Relaxed structures: Pd5BiSe

One point defect at a time was put into Pd5BiSe: Bi vacancy; Pd-on-Bi antisite. The perfect cell has 28 atoms. Its lattice was held, and the atoms relaxed.

A neutral Bi vacancy in Pd5BiSe (P4/mmm), 28-atom cell, relaxed in r2SCAN (VASP):
{"group": "I4/mmm", "cell": {"a": 8.355, "c": 14.052}, "sites": [["Bi", "2a", 0, 0, 0], ["Bi", "4c", 0, 0.5, 0], ["Pd", "8h", 0.2447, 0.2447, 0.5], ["Pd", "16n", 0, 0.2421, 0.3593], ["Pd", "16n", 0, 0.2525, 0.1436], ["Se", "8f", 0.25, 0.25, 0.25]]}

A neutral Bi vacancy in Pd5BiSe (P4/mmm), 28-atom cell, relaxed in PBEsol (VASP):
{"group": "I4/mmm", "cell": {"a": 8.272, "c": 13.908}, "sites": [["Bi", "2a", 0, 0, 0], ["Bi", "4c", 0, 0.5, 0], ["Pd", "8h", 0.2446, 0.2446, 0.5], ["Pd", "16n", 0, 0.2425, 0.3584], ["Pd", "16n", 0, 0.2522, 0.1446], ["Se", "8f", 0.25, 0.25, 0.25]]}

A neutral Pd-on-Bi antisite in Pd5BiSe (P4/mmm), 28-atom cell, relaxed in r2SCAN (VASP):
{"group": "I4/mmm", "cell": {"a": 8.355, "c": 14.052}, "sites": [["Bi", "2a", 0, 0, 0], ["Bi", "4c", 0, 0.5, 0], ["Pd", "2b", 0, 0, 0.5], ["Pd", "8h", 0.2452, 0.2452, 0.5], ["Pd", "16n", 0, 0.2428, 0.3583], ["Pd", "16n", 0, 0.2528, 0.1441], ["Se", "8f", 0.25, 0.25, 0.25]]}

A neutral Pd-on-Bi antisite in Pd5BiSe (P4/mmm), 28-atom cell, relaxed in PBEsol (VASP):
{"group": "I4/mmm", "cell": {"a": 8.272, "c": 13.908}, "sites": [["Bi", "2a", 0, 0, 0], ["Bi", "4c", 0, 0.5, 0], ["Pd", "2b", 0, 0, 0.5], ["Pd", "8h", 0.2451, 0.2451, 0.5], ["Pd", "16n", 0, 0.2423, 0.3578], ["Pd", "16n", 0, 0.2527, 0.1451], ["Se", "8f", 0.25, 0.25, 0.25]]}
